Relaxed structures: Co7Pd4Ni5

The amount of Ir in Co7Pd4Ni5 was varied, by putting it in place of one Co atom (site 5 of 7) in cells of 32 and 16 atoms. In each cell the atoms and the lattice relaxed.

Co7Pd4Ni5 (Pmm2), spin-polarized, relaxed in r2SCAN:
{"group": "Pmm2", "cell": {"a": 2.586, "b": 4.154, "c": 17.664}, "sites": [["Co", "1a", 0, 0, 0.2161], ["Co", "1a", 0, 0, 0.7026], ["Co", "1b", 0, 0.5, 0.0437], ["Co", "1c", 0.5, 0, 0.0874], ["Co", "1c", 0.5, 0, 0.3336], ["Co", "1c", 0.5, 0, 0.5853], ["Co", "1d", 0.5, 0.5, 0.9168], ["Ni", "1a", 0, 0, 0.4523], ["Ni", "1b", 0, 0.5, 0.2986], ["Ni", "1c", 0.5, 0, 0.8292], ["Ni", "1d", 0.5, 0.5, 0.4126], ["Ni", "1d", 0.5, 0.5, 0.6637], ["Pd", "1a", 0, 0, 0.9585], ["Pd", "1b", 0, 0.5, 0.5378], ["Pd", "1b", 0, 0.5, 0.79], ["Pd", "1d", 0.5, 0.5, 0.1718]]}

Ir substituting for Co (site 5 of 7) in Co7Pd4Ni5 (Pmm2), 7.14% Ir, spin-polarized, relaxed in r2SCAN:
32
Lattice="-2.594 4.186 0 -2.594 -4.186 0 2.594 0 17.7025" pbc="T T T"
Co -2.594 -2.091 0.719
Co -2.594 2.091 0.719
Co -3.884 0 1.495
Co -1.304 0 1.495
Pd -1.297 -2.093 2.977
Pd -1.297 2.093 2.977
Co -2.594 0 3.828
Ir 0 0 3.862
Ni -2.594 -2.083 5.293
Ni -2.594 2.083 5.293
Co -3.839 0 5.986
Co -1.349 0 5.986
Ni -1.297 -2.093 7.327
Ni -1.297 2.093 7.327
Ni 0 0 8.041
Ni -2.594 0 8.085
Pd 0 -2.082 9.546
Pd 0 2.082 9.546
Co -1.307 0 10.376
Co 1.307 0 10.376
Ni -1.297 -2.093 11.763
Ni -1.297 2.093 11.763
Co -2.594 0 12.446
Co 0 0 12.441
Pd 0 -2.092 13.988
Pd 0 2.092 13.988
Ni -1.297 0 14.65
Ni 1.297 0 14.65
Co -1.297 -2.093 16.22
Co -1.297 2.093 16.22
Pd -2.594 0 16.929
Pd 0 0 16.928

Ir substituting for Co (site 5 of 7) in Co7Pd4Ni5 (Pmm2), 7.14% Ir, spin-polarized, relaxed in PBEsol:
32
Lattice="-2.5759 4.1465 0 -2.5759 -4.1465 0 2.5759 0 17.5901" pbc="T T T"
Co -2.576 -2.072 0.705
Co -2.576 2.072 0.705
Co -3.851 0 1.481
Co -1.3 0 1.481
Pd -1.288 -2.073 2.952
Pd -1.288 2.073 2.952
Co -2.576 0 3.793
Ir 0 0 3.811
Ni -2.576 -2.064 5.253
Ni -2.576 2.064 5.253
Co -3.83 0 5.933
Co -1.322 0 5.933
Ni -1.288 -2.073 7.288
Ni -1.288 2.073 7.288
Ni -2.576 0 8.023
Ni 0 0 8.001
Pd 0 -2.07 9.495
Pd 0 2.07 9.495
Co -1.291 0 10.305
Co 1.291 0 10.305
Ni -1.288 -2.073 11.695
Ni -1.288 2.073 11.695
Co -2.576 0 12.361
Co 0 0 12.359
Pd 0 -2.073 13.898
Pd 0 2.073 13.898
Ni -1.289 0 14.58
Ni 1.289 0 14.58
Co -1.288 -2.073 16.134
Co -1.288 2.073 16.134
Pd -2.576 0 16.831
Pd 0 0 16.827

Ir substituting for Co (site 5 of 7) in Co7Pd4Ni5 (Pmm2), 14.3% Ir, spin-polarized, relaxed in r2SCAN:
16
Lattice="2.6106 0 0 0 4.2114 0 0 0 17.6819" pbc="T T T"
Co 0 2.106 0.67
Co 1.305 0 1.453
Pd 1.305 2.106 2.927
Ir 0 0 3.842
Ni 0 2.106 5.306
Co 1.305 0 6.031
Ni 1.305 2.106 7.34
Ni 0 0 8.093
Pd 0 2.106 9.56
Co 1.305 0 10.37
Ni 1.305 2.106 11.768
Co 0 0 12.427
Pd 0 2.106 13.986
Ni 1.305 0 14.599
Co 1.305 2.106 16.215
Pd 0 0 16.87

Ir substituting for Co (site 5 of 7) in Co7Pd4Ni5 (Pmm2), 14.3% Ir, spin-polarized, relaxed in PBEsol:
16
Lattice="2.5875 0 0 0 4.1704 0 0 0 17.6187" pbc="T T T"
Co 0 2.085 0.663
Co 1.294 0 1.449
Pd 1.294 2.085 2.908
Ir 0 0 3.819
Ni 0 2.085 5.289
Co 1.294 0 5.992
Ni 1.294 2.085 7.33
Ni 0 0 8.057
Pd 0 2.085 9.533
Co 1.294 0 10.33
Ni 1.294 2.085 11.723
Co 0 0 12.381
Pd 0 2.085 13.92
Ni 1.294 0 14.582
Co 1.294 2.085 16.145
Pd 0 0 16.828
